Relaxed structures: Hf3TiBi4

Sheets with different numbers of (001) layers were taken from layered Hf3TiBi4, stacked as in the bulk. Indices refer to the conventional cell of the ordered crystal (Pmmn). On the tetragonal axes of the simpler crystal in which Ti and Hf aren't told apart, (001) is of the type {001}. Each sheet stands free in vacuum, and its atoms and in-plane lattice relaxed.

Hf3TiBi4 (Pmmn), relaxed in rVV10:
{"group": "Pmmn", "origin": 2, "cell": {"a": 5.271, "b": 10.509, "c": 7.875}, "sites": [["Bi", "2a", 0.25, 0.25, 0.7067], ["Bi", "2b", 0.25, 0.75, 0.6936], ["Bi", "4e", 0.25, 0.5093, 0.2998], ["Hf", "2a", 0.25, 0.25, 0.1057], ["Hf", "4e", 0.25, 0.5024, 0.8969], ["Ti", "2b", 0.25, 0.75, 0.0901]]}

A sheet of Hf3TiBi4 (Pmmn), 1 layer, unstable to distortion according to a learned potential, relaxed in r2SCAN+D3(BJ):
16
Lattice="10.401 0 0 0 5.2209 0 0 0 17.827" pbc="T T F"
Bi 5.201 0 6.564
Bi 2.499 2.61 6.622
Bi 7.902 2.61 6.622
Bi 0 0 6.68
Hf 2.622 0 8.093
Hf 7.779 0 8.093
Hf 5.201 2.61 8.067
Ti 0 2.61 8.202
Ti 5.201 0 9.625
Hf 2.579 2.61 9.734
Hf 7.822 2.61 9.734
Hf 0 0 9.761
Bi 5.201 2.61 11.147
Bi 2.701 0 11.205
Bi 7.7 0 11.205
Bi 0 2.61 11.263

A sheet of Hf3TiBi4 (Pmmn), 1 layer, unstable to distortion according to a learned potential, relaxed in rVV10:
16
Lattice="10.4613 0 0 0 5.2493 0 0 0 17.827" pbc="T T F"
Bi 5.231 0 6.477
Bi 2.512 2.625 6.538
Bi 7.949 2.625 6.538
Bi 0 0 6.596
Hf 2.641 0 8.11
Hf 7.82 0 8.11
Hf 5.231 2.625 8.091
Ti 0 2.625 8.224
Ti 5.231 0 9.603
Hf 0 0 9.736
Hf 2.59 2.625 9.717
Hf 7.872 2.625 9.717
Bi 5.231 2.625 11.231
Bi 2.718 0 11.289
Bi 7.743 0 11.289
Bi 0 2.625 11.35

A sheet of Hf3TiBi4 (Pmmn), 2 layers, relaxed in r2SCAN+D3(BJ):
32
Lattice="10.3876 0 0 0 5.2118 0 0 0 25.6975" pbc="T T F"
Bi 5.194 0 6.628
Bi 0 0 6.742
Bi 2.498 2.606 6.683
Bi 7.89 2.606 6.683
Hf 2.62 0 8.171
Hf 7.767 0 8.171
Hf 5.194 2.606 8.15
Ti 0 2.606 8.277
Ti 5.194 0 9.699
Hf 0 0 9.831
Hf 2.577 2.606 9.803
Hf 7.81 2.606 9.803
Bi 5.194 2.606 11.234
Bi 2.694 0 11.28
Bi 7.693 0 11.28
Bi 0 2.606 11.331
Bi 5.194 0 14.367
Bi 2.499 2.606 14.417
Bi 7.888 2.606 14.417
Bi 0 0 14.463
Hf 2.616 0 15.895
Hf 7.771 0 15.895
Hf 5.194 2.606 15.867
Ti 0 2.606 15.999
Ti 5.194 0 17.42
Hf 0 0 17.547
Hf 2.574 2.606 17.526
Hf 7.814 2.606 17.526
Bi 2.696 0 19.015
Bi 7.691 0 19.015
Bi 5.194 2.606 18.955
Bi 0 2.606 19.07

A sheet of Hf3TiBi4 (Pmmn), 2 layers, relaxed in rVV10:
32
Lattice="10.4987 0 0 0 5.2648 0 0 0 25.6975" pbc="T T F"
Bi 5.249 0 6.489
Bi 2.525 2.632 6.546
Bi 7.974 2.632 6.546
Bi 0 0 6.608
Hf 2.653 0 8.105
Hf 7.845 0 8.105
Hf 5.249 2.632 8.085
Ti 0 2.632 8.207
Ti 5.249 0 9.618
Hf 0 0 9.744
Hf 2.6 2.632 9.72
Hf 7.899 2.632 9.72
Bi 5.249 2.632 11.219
Bi 2.722 0 11.27
Bi 7.776 0 11.27
Bi 0 2.632 11.323
Bi 5.249 0 14.375
Bi 2.527 2.632 14.427
Bi 7.972 2.632 14.427
Bi 0 0 14.478
Hf 2.649 0 15.977
Hf 7.85 0 15.977
Hf 5.249 2.632 15.954
Ti 0 2.632 16.079
Ti 5.249 0 17.491
Hf 0 0 17.612
Hf 2.596 2.632 17.592
Hf 7.903 2.632 17.592
Bi 5.249 2.632 19.09
Bi 2.724 0 19.152
Bi 7.774 0 19.152
Bi 0 2.632 19.209
